Relaxed structures: CuSbBr4

Hydrostatic pressure was applied to CuSbBr4. The atoms and the lattice relaxed at each pressure.

CuSbBr4 (P2/m), at 1 GPa, relaxed in LDA (VASP):
{"group": "P2/m", "cell": {"a": 6.106, "b": 3.826, "c": 6.569, "beta": 92.86}, "sites": [["Br", "2m", 0.2748, 0, 0.3513], ["Br", "2n", 0.2647, 0.5, 0.819], ["Cu", "1h", 0.5, 0.5, 0.5], ["Sb", "1a", 0, 0, 0]]}

CuSbBr4 (P2/m), at 2 GPa, relaxed in LDA (VASP):
{"group": "P2/m", "cell": {"a": 6.038, "b": 3.799, "c": 6.542, "beta": 92.63}, "sites": [["Br", "2m", 0.2694, 0, 0.3546], ["Br", "2n", 0.2704, 0.5, 0.8206], ["Cu", "1h", 0.5, 0.5, 0.5], ["Sb", "1a", 0, 0, 0]]}

CuSbBr4 (P2/m), at 4 GPa, relaxed in LDA (VASP):
{"group": "P2/m", "cell": {"a": 5.936, "b": 3.743, "c": 6.504, "beta": 92.42}, "sites": [["Br", "2m", 0.2616, 0, 0.359], ["Br", "2n", 0.2781, 0.5, 0.8223], ["Cu", "1h", 0.5, 0.5, 0.5], ["Sb", "1a", 0, 0, 0]]}
